Relaxed structures: PdNiGe

Biaxial strain was applied to PdNiGe in the (110) plane. Positive strain is tensile. The atoms and the rest of the lattice relaxed, so that the only stress is the imposed one.

PdNiGe (P4/nmm), -1.5% biaxial strain in the (110) plane, relaxed in r2SCAN:
{"group": "Cmme", "cell": {"a": 5.028, "b": 5.177, "c": 6.121}, "sites": [["Ge", "4g", 0, 0.25, 0.756], ["Ni", "4a", 0.25, 0, 0], ["Pd", "4g", 0, 0.25, 0.3587]]}

PdNiGe (P4/nmm), -1.5% biaxial strain in the (110) plane, relaxed in PBEsol:
{"group": "Cmme", "cell": {"a": 4.991, "b": 5.137, "c": 6.113}, "sites": [["Ge", "4g", 0, 0.25, 0.7543], ["Ni", "4a", 0.25, 0, 0], ["Pd", "4g", 0, 0.25, 0.3584]]}

PdNiGe (P4/nmm), -1.5% biaxial strain in the (110) plane, relaxed in HSE12s:
{"group": "Cmme", "cell": {"a": 4.989, "b": 5.129, "c": 6.115}, "sites": [["Ge", "4g", 0, 0.25, 0.7578], ["Ni", "4a", 0.25, 0, 0], ["Pd", "4g", 0, 0.25, 0.3611]]}

PdNiGe (P4/nmm), -1.5% biaxial strain in the (110) plane, relaxed in HSE06:
{"group": "Cmme", "cell": {"a": 5.003, "b": 5.145, "c": 6.133}, "sites": [["Ge", "4g", 0, 0.25, 0.7569], ["Ni", "4a", 0.25, 0, 0], ["Pd", "4g", 0, 0.25, 0.3608]]}

PdNiGe (P4/nmm), -0.75% biaxial strain in the (110) plane, relaxed in r2SCAN:
{"group": "Cmme", "cell": {"a": 5.066, "b": 5.139, "c": 6.167}, "sites": [["Ge", "4g", 0, 0.25, 0.7559], ["Ni", "4a", 0.25, 0, 0], ["Pd", "4g", 0, 0.25, 0.3595]]}

PdNiGe (P4/nmm), -0.75% biaxial strain in the (110) plane, relaxed in PBEsol:
{"group": "Cmme", "cell": {"a": 5.029, "b": 5.101, "c": 6.159}, "sites": [["Ge", "4g", 0, 0.25, 0.7543], ["Ni", "4a", 0.25, 0, 0], ["Pd", "4g", 0, 0.25, 0.3592]]}

PdNiGe (P4/nmm), +0.75% biaxial strain in the (110) plane, relaxed in r2SCAN:
{"group": "Cmme", "cell": {"a": 5.072, "b": 5.143, "c": 6.261}, "sites": [["Ge", "4g", 0, 0.25, 0.2439], ["Ni", "4a", 0.25, 0, 0], ["Pd", "4g", 0, 0.25, 0.6391]]}

PdNiGe (P4/nmm), +0.75% biaxial strain in the (110) plane, relaxed in PBEsol:
{"group": "Cmme", "cell": {"a": 5.036, "b": 5.105, "c": 6.252}, "sites": [["Ge", "4g", 0, 0.25, 0.2456], ["Ni", "4a", 0.25, 0, 0], ["Pd", "4g", 0, 0.25, 0.6393]]}

PdNiGe (P4/nmm), +0.75% biaxial strain in the (110) plane, relaxed in HSE12s:
{"group": "Cmme", "cell": {"a": 5.036, "b": 5.103, "c": 6.255}, "sites": [["Ge", "4g", 0, 0.25, 0.2421], ["Ni", "4a", 0.25, 0, 0], ["Pd", "4g", 0, 0.25, 0.6372]]}

PdNiGe (P4/nmm), +0.75% biaxial strain in the (110) plane, relaxed in HSE06:
{"group": "Cmme", "cell": {"a": 5.05, "b": 5.117, "c": 6.273}, "sites": [["Ge", "4g", 0, 0.25, 0.243], ["Ni", "4a", 0.25, 0, 0], ["Pd", "4g", 0, 0.25, 0.6374]]}

PdNiGe (P4/nmm), +1.5% biaxial strain in the (110) plane, relaxed in r2SCAN:
{"group": "Cmme", "cell": {"a": 5.042, "b": 5.181, "c": 6.307}, "sites": [["Ge", "4g", 0, 0.25, 0.2437], ["Ni", "4a", 0.25, 0, 0], ["Pd", "4g", 0, 0.25, 0.6385]]}

PdNiGe (P4/nmm), +1.5% biaxial strain in the (110) plane, relaxed in PBEsol:
{"group": "Cmme", "cell": {"a": 5.006, "b": 5.143, "c": 6.299}, "sites": [["Ge", "4g", 0, 0.25, 0.2454], ["Ni", "4a", 0.25, 0, 0], ["Pd", "4g", 0, 0.25, 0.6387]]}

PdNiGe (P4/nmm), +1.5% biaxial strain in the (110) plane, relaxed in HSE12s:
{"group": "Cmme", "cell": {"a": 5.008, "b": 5.141, "c": 6.301}, "sites": [["Ge", "4g", 0, 0.25, 0.2419], ["Ni", "4a", 0.25, 0, 0], ["Pd", "4g", 0, 0.25, 0.6369]]}

PdNiGe (P4/nmm), +1.5% biaxial strain in the (110) plane, relaxed in HSE06:
{"group": "Cmme", "cell": {"a": 5.022, "b": 5.155, "c": 6.32}, "sites": [["Ge", "4g", 0, 0.25, 0.2428], ["Ni", "4a", 0.25, 0, 0], ["Pd", "4g", 0, 0.25, 0.637]]}

PdNiGe (P4/nmm), +1.5% biaxial strain in the (110) plane, other dimensions held, relaxed in r2SCAN:
{"group": "Cmme", "cell": {"a": 5.105, "b": 5.181, "c": 6.307}, "sites": [["Ge", "4g", 0, 0.25, 0.2433], ["Ni", "4a", 0.25, 0, 0], ["Pd", "4g", 0, 0.25, 0.6388]]}

PdNiGe (P4/nmm), +1.5% biaxial strain in the (110) plane, other dimensions held, relaxed in PBEsol:
{"group": "Cmme", "cell": {"a": 5.067, "b": 5.143, "c": 6.299}, "sites": [["Ge", "4g", 0, 0.25, 0.2451], ["Ni", "4a", 0.25, 0, 0], ["Pd", "4g", 0, 0.25, 0.6391]]}

PdNiGe (P4/nmm), +1.5% biaxial strain in the (110) plane, other dimensions held, relaxed in HSE12s:
{"group": "Cmme", "cell": {"a": 5.065, "b": 5.141, "c": 6.301}, "sites": [["Ge", "4g", 0, 0.25, 0.2416], ["Ni", "4a", 0.25, 0, 0], ["Pd", "4g", 0, 0.25, 0.637]]}

PdNiGe (P4/nmm), +1.5% biaxial strain in the (110) plane, other dimensions held, relaxed in HSE06:
{"group": "Cmme", "cell": {"a": 5.079, "b": 5.155, "c": 6.32}, "sites": [["Ge", "4g", 0, 0.25, 0.2424], ["Ni", "4a", 0.25, 0, 0], ["Pd", "4g", 0, 0.25, 0.6371]]}
